Relaxed structures: Cu2ZnGeSe4

In Cu2ZnGeSe4, every Cu atom was replaced by Li, Ag or Au. Each began in the structure of Cu2ZnGeSe4, and the atoms and the lattice relaxed within its symmetry.

Cu2ZnGeSe4 (I-42m), relaxed in B3PW91 (VASP):
{"group": "I-42m", "cell": {"a": 5.609, "c": 11.306}, "sites": [["Cu", "4d", 0, 0.5, 0.25], ["Ge", "2b", 0, 0, 0.5], ["Se", "8i", 0.2425, 0.2425, 0.627], ["Zn", "2a", 0, 0, 0]]}

Li2ZnGeSe4 (I-42m), relaxed in r2SCAN+SOC (our DFT code):
{"group": "I-42m", "cell": {"a": 5.561, "c": 11.906}, "sites": [["Ge", "2b", 0, 0, 0.5], ["Li", "4d", 0, 0.5, 0.25], ["Se", "8i", 0.2417, 0.2417, 0.6195], ["Zn", "2a", 0, 0, 0]]}

Ag2ZnGeSe4 (I-42m), relaxed in B3PW91 (VASP):
{"group": "I-42m", "cell": {"a": 5.676, "c": 12.571}, "sites": [["Ag", "4d", 0, 0.5, 0.25], ["Ge", "2b", 0, 0, 0.5], ["Se", "8i", 0.2411, 0.2411, 0.6119], ["Zn", "2a", 0, 0, 0]]}

Au2ZnGeSe4 (I-42m), relaxed in PBEsol (our DFT code):
{"group": "I-42m", "cell": {"a": 5.696, "c": 11.927}, "sites": [["Au", "4d", 0, 0.5, 0.25], ["Ge", "2b", 0, 0, 0.5], ["Se", "8i", 0.2466, 0.2466, 0.6183], ["Zn", "2a", 0, 0, 0]]}

Au2ZnGeSe4 (I-42m), relaxed in r2SCAN+SOC (our DFT code):
{"group": "I-42m", "cell": {"a": 5.697, "c": 12.073}, "sites": [["Au", "4d", 0, 0.5, 0.25], ["Ge", "2b", 0, 0, 0.5], ["Se", "8i", 0.2447, 0.2447, 0.6168], ["Zn", "2a", 0, 0, 0]]}

Au2ZnGeSe4 (I-42m), relaxed in HSE06 (our DFT code):
{"group": "I-42m", "cell": {"a": 5.714, "c": 12.124}, "sites": [["Au", "4d", 0, 0.5, 0.25], ["Ge", "2b", 0, 0, 0.5], ["Se", "8i", 0.2419, 0.2419, 0.6155], ["Zn", "2a", 0, 0, 0]]}
